Relaxed structures: MgIr2O4

Biaxial strain was applied to MgIr2O4 in the (001) plane. Positive strain is tensile. The atoms and the rest of the lattice relaxed, so that the only stress is the imposed one.

MgIr2O4 (Fd-3m), +1% biaxial strain in the (001) plane, relaxed in PBEsol (VASP):
{"group": "I4_1/amd", "origin": 2, "cell": {"a": 6.184, "c": 8.537}, "sites": [["Ir", "8d", 0, 0, 0.5], ["Mg", "4a", 0, 0.25, 0.875], ["O", "16h", 0, 0.0262, 0.2579]]}

MgIr2O4 (Fd-3m), +2% biaxial strain in the (001) plane, relaxed in PBEsol (VASP):
{"group": "I4_1/amd", "origin": 2, "cell": {"a": 6.245, "c": 8.407}, "sites": [["Ir", "8d", 0, 0, 0.5], ["Mg", "4a", 0, 0.25, 0.875], ["O", "16h", 0, 0.0301, 0.2544]]}

MgIr2O4 (Fd-3m), +3% biaxial strain in the (001) plane, relaxed in PBEsol (VASP):
{"group": "I4_1/amd", "origin": 2, "cell": {"a": 6.306, "c": 8.269}, "sites": [["Ir", "8d", 0, 0, 0.5], ["Mg", "4a", 0, 0.25, 0.875], ["O", "16h", 0, 0.034, 0.2506]]}

MgIr2O4 (Fd-3m), +3% biaxial strain in the (001) plane, other dimensions held, relaxed in PBEsol (VASP):
{"group": "I4_1/amd", "origin": 2, "cell": {"a": 6.306, "c": 8.659}, "sites": [["Ir", "8d", 0, 0, 0.5], ["Mg", "4a", 0, 0.25, 0.875], ["O", "16h", 0, 0.031, 0.2596]]}
